Relaxed structures: Sc2RuIr

In Sc2RuIr, a fraction x of the Ru atoms was replaced by Ni. Every composition used one cell of 12 atoms with 3 of these sites, and the atoms and the lattice relaxed.

Sc2RuIr (Cmmm), relaxed in r2SCAN:
{"group": "Cmmm", "cell": {"a": 6.398, "b": 6.399, "c": 3.2}, "sites": [["Ir", "2b", 0, 0.5, 0], ["Ru", "2a", 0, 0, 0], ["Sc", "4f", 0.25, 0.25, 0.5]]}

Sc2RuIr (started in Cmmm), relaxed in PBEsol (doubtful: it relaxed to a cell whose proportions differ from the given one's by over 8%):
{"group": "P4/mmm", "cell": {"a": 4.488, "c": 3.176}, "sites": [["Ir", "1c", 0.5, 0.5, 0], ["Ru", "1a", 0, 0, 0], ["Sc", "2e", 0, 0.5, 0.5]]}

Sc2RuIr (Cmmm), relaxed in r2SCAN+rVV10:
{"group": "Cmmm", "cell": {"a": 6.377, "b": 6.378, "c": 3.19}, "sites": [["Ir", "2b", 0, 0.5, 0], ["Ru", "2a", 0, 0, 0], ["Sc", "4f", 0.25, 0.25, 0.5]]}

Sc2RuIr (Cmmm), relaxed in HSE06:
{"group": "Cmmm", "cell": {"a": 6.39, "b": 6.394, "c": 3.191}, "sites": [["Ir", "2b", 0, 0.5, 0], ["Ru", "2a", 0, 0, 0], ["Sc", "4f", 0.25, 0.25, 0.5]]}

Sc2RuIr (Cmmm), relaxed in HISS:
{"group": "Cmmm", "cell": {"a": 6.384, "b": 6.39, "c": 3.182}, "sites": [["Ir", "2b", 0, 0.5, 0], ["Ru", "2a", 0, 0, 0], ["Sc", "4f", 0.25, 0.25, 0.5]]}

Sc6NiRu2Ir3 (C2/m), relaxed in r2SCAN+rVV10:
{"group": "C2/m", "cell": {"a": 8.991, "b": 6.398, "c": 7.105, "beta": 108.56}, "sites": [["Ir", "2b", 0, 0.5, 0], ["Ir", "4i", 0.1666, 0, 0.668], ["Ni", "2a", 0, 0, 0], ["Ru", "4i", 0.1685, 0.5, 0.669], ["Sc", "4e", 0.25, 0.25, 0], ["Sc", "8j", 0.0834, 0.251, 0.3346]]}

Sc6NiRu2Ir3 (C2/m), relaxed in HSE06:
{"group": "C2/m", "cell": {"a": 9.003, "b": 6.418, "c": 7.118, "beta": 108.6}, "sites": [["Ir", "2b", 0, 0.5, 0], ["Ir", "4i", 0.1667, 0, 0.6679], ["Ni", "2a", 0, 0, 0], ["Ru", "4i", 0.1684, 0.5, 0.6693], ["Sc", "4e", 0.25, 0.25, 0], ["Sc", "8j", 0.0836, 0.2515, 0.3354]]}

Sc6NiRu2Ir3 (C2/m), relaxed in HISS:
{"group": "C2/m", "cell": {"a": 8.985, "b": 6.409, "c": 7.108, "beta": 108.62}, "sites": [["Ir", "2b", 0, 0.5, 0], ["Ir", "4i", 0.1668, 0, 0.6679], ["Ni", "2a", 0, 0, 0], ["Ru", "4i", 0.1684, 0.5, 0.6693], ["Sc", "4e", 0.25, 0.25, 0], ["Sc", "8j", 0.0835, 0.2516, 0.3354]]}

Sc6Ni2RuIr3 (C2/m), relaxed in PBEsol (doubtful: it relaxed to a cell whose proportions differ from the given one's by over 8%):
{"group": "C2/m", "cell": {"a": 8.935, "b": 6.371, "c": 7.072, "beta": 108.77}, "sites": [["Ir", "2b", 0, 0.5, 0], ["Ir", "4i", 0.167, 0, 0.6656], ["Ni", "4i", 0.169, 0.5, 0.6657], ["Ru", "2a", 0, 0, 0], ["Sc", "4e", 0.25, 0.25, 0], ["Sc", "8j", 0.083, 0.2498, 0.333]]}

Sc6Ni2RuIr3 (C2/m), relaxed in r2SCAN+rVV10:
{"group": "C2/m", "cell": {"a": 8.966, "b": 6.408, "c": 7.09, "beta": 108.6}, "sites": [["Ir", "2b", 0, 0.5, 0], ["Ir", "4i", 0.1672, 0, 0.6654], ["Ni", "4i", 0.1687, 0.5, 0.6657], ["Ru", "2a", 0, 0, 0], ["Sc", "4e", 0.25, 0.25, 0], ["Sc", "8j", 0.083, 0.2498, 0.3331]]}

Sc6Ni2RuIr3 (C2/m), relaxed in HSE06:
{"group": "C2/m", "cell": {"a": 8.967, "b": 6.458, "c": 7.079, "beta": 108.32}, "sites": [["Ir", "2b", 0, 0.5, 0], ["Ir", "4i", 0.1672, 0, 0.6652], ["Ni", "4i", 0.1696, 0.5, 0.6664], ["Ru", "2a", 0, 0, 0], ["Sc", "4e", 0.25, 0.25, 0], ["Sc", "8j", 0.0829, 0.2491, 0.3325]]}

Sc2NiIr (Cmmm), relaxed in r2SCAN:
{"group": "Cmmm", "cell": {"a": 6.389, "b": 6.415, "c": 3.157}, "sites": [["Ir", "2b", 0, 0.5, 0], ["Ni", "2a", 0, 0, 0], ["Sc", "4f", 0.25, 0.25, 0.5]]}

Sc2NiIr (Cmmm), relaxed in PBEsol (doubtful: it relaxed to a cell whose proportions differ from the given one's by over 8%):
{"group": "Cmmm", "cell": {"a": 6.346, "b": 6.369, "c": 3.13}, "sites": [["Ir", "2b", 0, 0.5, 0], ["Ni", "2a", 0, 0, 0], ["Sc", "4f", 0.25, 0.25, 0.5]]}

Sc2NiIr (Cmmm), relaxed in r2SCAN+rVV10:
{"group": "Cmmm", "cell": {"a": 6.37, "b": 6.391, "c": 3.147}, "sites": [["Ir", "2b", 0, 0.5, 0], ["Ni", "2a", 0, 0, 0], ["Sc", "4f", 0.25, 0.25, 0.5]]}

Sc2NiIr (Cmmm), relaxed in HSE06:
{"group": "Cmmm", "cell": {"a": 6.39, "b": 6.442, "c": 3.145}, "sites": [["Ir", "2b", 0, 0.5, 0], ["Ni", "2a", 0, 0, 0], ["Sc", "4f", 0.25, 0.25, 0.5]]}
